Relaxed structures: Ti16Nb4C15N

A second N atom was put on C sites at different distances from the first, in N-doped Ti4NbC4. All runs used one cell of 36 atoms, in which the atoms and the lattice relaxed.

Ti16Nb4C15N (Cm), relaxed in r2SCAN:
{"group": "Cm", "cell": {"a": 13.847, "b": 8.587, "c": 9.787, "beta": 134.98}, "sites": [["C", "2a", 0.0998, 0, 0.9003], ["C", "2a", 0.1005, 0.5, 0.9021], ["C", "2a", 0.1991, 0, 0.2994], ["C", "2a", 0.3006, 0, 0.7005], ["C", "2a", 0.3009, 0.5, 0.6999], ["C", "2a", 0.3997, 0.5, 0.1001], ["C", "2a", 0.4001, 0, 0.0989], ["C", "4b", 0.1007, 0.2508, 0.4006], ["C", "4b", 0.1992, 0.2501, 0.7996], ["C", "4b", 0.3004, 0.2508, 0.2006], ["C", "4b", 0.3992, 0.2506, 0.5982], ["N", "2a", 0.2, 0.5, 0.3011], ["Nb", "2a", 0.4988, 0, 0.9983], ["Nb", "2a", 0.4997, 0.5, 0], ["Nb", "4b", 0.0004, 0.2544, 0.5002], ["Ti", "2a", 0.1024, 0, 0.3897], ["Ti", "2a", 0.103, 0.5, 0.3873], ["Ti", "2a", 0.2129, 0, 0.8149], ["Ti", "2a", 0.2132, 0.5, 0.8155], ["Ti", "2a", 0.2864, 0.5, 0.1852], ["Ti", "2a", 0.2866, 0, 0.1847], ["Ti", "2a", 0.3979, 0, 0.6109], ["Ti", "2a", 0.3984, 0.5, 0.6115], ["Ti", "4b", 0.102, 0.2498, 0.8891], ["Ti", "4b", 0.2132, 0.2507, 0.3152], ["Ti", "4b", 0.2872, 0.2499, 0.6853], ["Ti", "4b", 0.3978, 0.2503, 0.111]]}

Ti16Nb4C15N (Cm), relaxed in PBEsol:
{"group": "Cm", "cell": {"a": 13.729, "b": 8.531, "c": 9.704, "beta": 134.97}, "sites": [["C", "2a", 0.0999, 0, 0.3], ["C", "2a", 0.1006, 0.5, 0.2996], ["C", "2a", 0.1996, 0, 0.0992], ["C", "2a", 0.3001, 0, 0.9003], ["C", "2a", 0.3003, 0.5, 0.9013], ["C", "2a", 0.3997, 0.5, 0.6989], ["C", "2a", 0.3999, 0, 0.7003], ["C", "4b", 0.1008, 0.2506, 0.8013], ["C", "4b", 0.1998, 0.2501, 0.5993], ["C", "4b", 0.3, 0.2506, 0.4], ["C", "4b", 0.3992, 0.2506, 0.1995], ["N", "2a", 0.2004, 0.5, 0.0993], ["Nb", "2a", 0.4992, 0, 0.9995], ["Nb", "2a", 0.4997, 0.5, 0.9994], ["Nb", "4b", 0.0004, 0.2539, 0.5006], ["Ti", "2a", 0.1023, 0, 0.8141], ["Ti", "2a", 0.103, 0.5, 0.8179], ["Ti", "2a", 0.212, 0, 0.6101], ["Ti", "2a", 0.2123, 0.5, 0.6101], ["Ti", "2a", 0.2872, 0.5, 0.3878], ["Ti", "2a", 0.2875, 0, 0.3893], ["Ti", "2a", 0.398, 0, 0.1859], ["Ti", "2a", 0.3981, 0.5, 0.1861], ["Ti", "4b", 0.1018, 0.2497, 0.3138], ["Ti", "4b", 0.2123, 0.2509, 0.1104], ["Ti", "4b", 0.2881, 0.2499, 0.8898], ["Ti", "4b", 0.3979, 0.2503, 0.6856]]}

Ti8Nb2C7N (P1), close pair, relaxed in r2SCAN:
36
Lattice="-0.0002 6.9141 -4.2856 0.0004 6.9144 4.286 6.9136 0 -4.2853" pbc="T T T"
Ti 6.143 4.731 -6.431
Ti 4.735 7.681 -6.421
Ti 5.636 2.687 -4.287
C 6.224 4.848 -4.279
Ti 4.233 5.655 -4.285
C 2.084 6.233 -4.279
N 4.827 7.596 -4.279
Ti 2.688 8.197 -4.286
Ti 5.631 9.596 -4.283
C 6.214 11.748 -4.291
Nb 0.005 6.91 -4.238
Nb 3.452 3.452 -2.192
C 2.774 1.383 -2.137
C 5.523 2.774 -2.136
C 1.389 4.141 -2.143
Ti 6.138 4.736 -2.139
N 4.147 5.551 -2.148
Ti 2.2 6.137 -2.141
Ti 4.738 7.686 -2.146
C 2.784 8.294 -2.147
Ti 0.766 9.094 -2.144
C 5.528 9.673 -2.148
Nb 3.451 10.375 -2.096
C 1.375 11.065 -2.143
C 4.143 12.452 -2.136
C 0.691 2.073 0
Ti 1.278 4.222 0.003
Ti 4.218 5.636 -0.005
C 2.081 6.223 -0.006
Nb 0.014 6.911 -0.048
C 4.841 7.593 -0.005
Ti 2.691 8.195 0.002
C 0.676 8.982 0
Ti 1.274 11.137 -0.002
Ti 2.176 6.154 2.142
Ti 0.766 9.091 2.146

Ti8Nb2C7N (P1), close pair, relaxed in PBEsol:
36
Lattice="-0.0002 6.8566 -4.2585 0.0004 6.857 4.2593 6.8564 -0.0002 -4.2584" pbc="T T T"
Ti 6.097 4.699 -6.39
Ti 4.702 7.613 -6.38
Ti 5.582 2.67 -4.26
C 6.17 4.802 -4.253
Ti 4.194 5.604 -4.256
C 2.07 6.176 -4.254
N 4.787 7.534 -4.253
Ti 2.674 8.134 -4.259
Ti 5.577 9.516 -4.255
C 6.163 11.648 -4.263
Nb 0.006 6.854 -4.232
Nb 3.424 3.427 -2.157
C 2.749 1.369 -2.124
C 5.483 2.747 -2.124
C 1.372 4.11 -2.129
Ti 6.087 4.704 -2.126
N 4.112 5.503 -2.132
Ti 2.177 6.091 -2.128
Ti 4.703 7.614 -2.134
C 2.755 8.221 -2.133
Ti 0.755 9.011 -2.131
C 5.485 9.593 -2.134
Nb 3.423 10.289 -2.103
C 1.361 10.974 -2.129
C 4.112 12.351 -2.124
C 0.686 2.059 0
Ti 1.273 4.184 0.003
Ti 4.18 5.584 -0.006
C 2.066 6.172 -0.004
Nb 0.01 6.854 -0.026
C 4.798 7.535 -0.004
Ti 2.673 8.134 0.002
C 0.676 8.913 0
Ti 1.271 11.04 -0.002
Ti 2.152 6.106 2.129
Ti 0.756 9.009 2.133

Ti8Nb2C7N (Pm), middle pair, relaxed in r2SCAN:
{"group": "Pm", "cell": {"a": 6.914, "b": 4.286, "c": 6.915, "beta": 90.1}, "sites": [["C", "1a", 0.1003, 0, 0.3002], ["C", "1a", 0.6996, 0, 0.0984], ["C", "1a", 0.9013, 0, 0.7011], ["C", "1b", 0.2006, 0.5, 0.6008], ["C", "1b", 0.3999, 0.5, 0.1976], ["C", "1b", 0.5975, 0.5, 0.8004], ["C", "1b", 0.8, 0.5, 0.4012], ["N", "1a", 0.3012, 0, 0.9011], ["Nb", "1a", 0.9981, 0, 0.0015], ["Nb", "1b", 0.5004, 0.5, 0.4986], ["Ti", "1a", 0.1851, 0, 0.6129], ["Ti", "1a", 0.3883, 0, 0.1815], ["Ti", "1a", 0.6112, 0, 0.8146], ["Ti", "1a", 0.8153, 0, 0.3895], ["Ti", "1b", 0.1109, 0.5, 0.3156], ["Ti", "1b", 0.3153, 0.5, 0.8889], ["Ti", "1b", 0.6857, 0.5, 0.1108], ["Ti", "1b", 0.8893, 0.5, 0.6854]]}

Ti8Nb2C7N (Pm), middle pair, relaxed in PBEsol:
{"group": "Pm", "cell": {"a": 6.855, "b": 4.259, "c": 6.857, "beta": 90.11}, "sites": [["C", "1a", 0.1006, 0, 0.3008], ["C", "1a", 0.6992, 0, 0.099], ["C", "1a", 0.9007, 0, 0.7004], ["C", "1b", 0.2, 0.5, 0.6008], ["C", "1b", 0.3998, 0.5, 0.1974], ["C", "1b", 0.5982, 0.5, 0.8008], ["C", "1b", 0.8006, 0.5, 0.4008], ["N", "1a", 0.3013, 0, 0.9007], ["Nb", "1a", 0.9987, 0, 0.0012], ["Nb", "1b", 0.5004, 0.5, 0.4986], ["Ti", "1a", 0.1862, 0, 0.6126], ["Ti", "1a", 0.3889, 0, 0.1821], ["Ti", "1a", 0.61, 0, 0.8139], ["Ti", "1a", 0.8143, 0, 0.3901], ["Ti", "1b", 0.1102, 0.5, 0.3146], ["Ti", "1b", 0.3143, 0.5, 0.8896], ["Ti", "1b", 0.6867, 0.5, 0.11], ["Ti", "1b", 0.8899, 0.5, 0.6865]]}

Ti8Nb2C7N (Cc), far pair, relaxed in r2SCAN:
{"group": "Cc", "cell": {"a": 13.828, "b": 8.571, "c": 9.77, "beta": 134.95}, "sites": [["C", "4a", 0.0242, 0.1244, 0.1987], ["C", "4a", 0.0245, 0.3743, 0.7007], ["C", "4a", 0.2252, 0.1257, 0.801], ["C", "4a", 0.2259, 0.3757, 0.3002], ["C", "4a", 0.3241, 0.1251, 0.5986], ["C", "4a", 0.4251, 0.1258, 0.3998], ["C", "4a", 0.4256, 0.3756, 0.9012], ["N", "4a", 0.3253, 0.3751, 0.0991], ["Nb", "4a", 0.1242, 0.3807, 0.9998], ["Nb", "4a", 0.1251, 0.1301, 0.5], ["Ti", "4a", 0.0227, 0.3747, 0.1847], ["Ti", "4a", 0.0232, 0.1247, 0.6851], ["Ti", "4a", 0.2274, 0.1248, 0.3148], ["Ti", "4a", 0.2279, 0.3748, 0.8181], ["Ti", "4a", 0.3378, 0.1257, 0.1107], ["Ti", "4a", 0.3382, 0.3757, 0.6109], ["Ti", "4a", 0.4118, 0.375, 0.3879], ["Ti", "4a", 0.4119, 0.1248, 0.8887]]}

Ti8Nb2C7N (Cc), far pair, relaxed in PBEsol:
{"group": "Cc", "cell": {"a": 13.711, "b": 8.516, "c": 9.688, "beta": 134.95}, "sites": [["C", "4a", 0.0241, 0.3755, 0.6992], ["C", "4a", 0.0247, 0.1256, 0.1986], ["C", "4a", 0.2256, 0.3744, 0.3], ["C", "4a", 0.2257, 0.1244, 0.8016], ["C", "4a", 0.3249, 0.1245, 0.5993], ["C", "4a", 0.3252, 0.3743, 0.1004], ["C", "4a", 0.4254, 0.3749, 0.9009], ["N", "4a", 0.4245, 0.125, 0.4006], ["Nb", "4a", 0.1249, 0.1296, 0.4999], ["Nb", "4a", 0.1254, 0.3799, 0], ["Ti", "4a", 0.0221, 0.3747, 0.1825], ["Ti", "4a", 0.0228, 0.1247, 0.6861], ["Ti", "4a", 0.227, 0.1247, 0.3142], ["Ti", "4a", 0.2271, 0.3747, 0.8144], ["Ti", "4a", 0.3373, 0.3752, 0.6106], ["Ti", "4a", 0.3376, 0.1251, 0.1119], ["Ti", "4a", 0.4126, 0.1242, 0.8897], ["Ti", "4a", 0.4129, 0.3742, 0.3899]]}
